Relaxed structures: CuAgAl2Se4

Biaxial strain was applied to CuAgAl2Se4 in the (001) plane. Positive strain is tensile. The atoms and the rest of the lattice relaxed, so that the only stress is the imposed one.

CuAgAl2Se4 (I-4), -2% biaxial strain in the (001) plane, relaxed in PBEsol (GPAW):
{"group": "I-4", "cell": {"a": 5.607, "c": 11.402}, "sites": [["Ag", "2c", 0, 0.5, 0.25], ["Al", "2b", 0, 0, 0.5], ["Al", "2d", 0, 0.5, 0.75], ["Cu", "2a", 0, 0, 0], ["Se", "8g", 0.2359, 0.2625, 0.8814]]}

CuAgAl2Se4 (I-4), -1% biaxial strain in the (001) plane, relaxed in PBEsol (GPAW):
{"group": "I-4", "cell": {"a": 5.665, "c": 11.255}, "sites": [["Ag", "2c", 0, 0.5, 0.25], ["Al", "2b", 0, 0, 0.5], ["Al", "2d", 0, 0.5, 0.75], ["Cu", "2a", 0, 0, 0], ["Se", "8g", 0.236, 0.263, 0.8815]]}

CuAgAl2Se4 (I-4), +1% biaxial strain in the (001) plane, relaxed in PBEsol (GPAW):
{"group": "I-4", "cell": {"a": 5.779, "c": 10.955}, "sites": [["Ag", "2c", 0, 0.5, 0.25], ["Al", "2b", 0, 0, 0.5], ["Al", "2d", 0, 0.5, 0.75], ["Cu", "2a", 0, 0, 0], ["Se", "8g", 0.2358, 0.7362, 0.6183]]}

CuAgAl2Se4 (I-4), +2% biaxial strain in the (001) plane, relaxed in PBEsol (GPAW):
{"group": "I-4", "cell": {"a": 5.836, "c": 10.802}, "sites": [["Ag", "2c", 0, 0.5, 0.25], ["Al", "2b", 0, 0, 0.5], ["Al", "2d", 0, 0.5, 0.75], ["Cu", "2a", 0, 0, 0], ["Se", "8g", 0.2352, 0.7364, 0.6182]]}

CuAgAl2Se4 (I-4), +2% biaxial strain in the (001) plane, other dimensions held, relaxed in PBEsol (GPAW):
{"group": "I-4", "cell": {"a": 5.836, "c": 11.106}, "sites": [["Ag", "2c", 0, 0.5, 0.25], ["Al", "2b", 0, 0, 0.5], ["Al", "2d", 0, 0.5, 0.75], ["Cu", "2a", 0, 0, 0], ["Se", "8g", 0.2348, 0.7364, 0.6185]]}
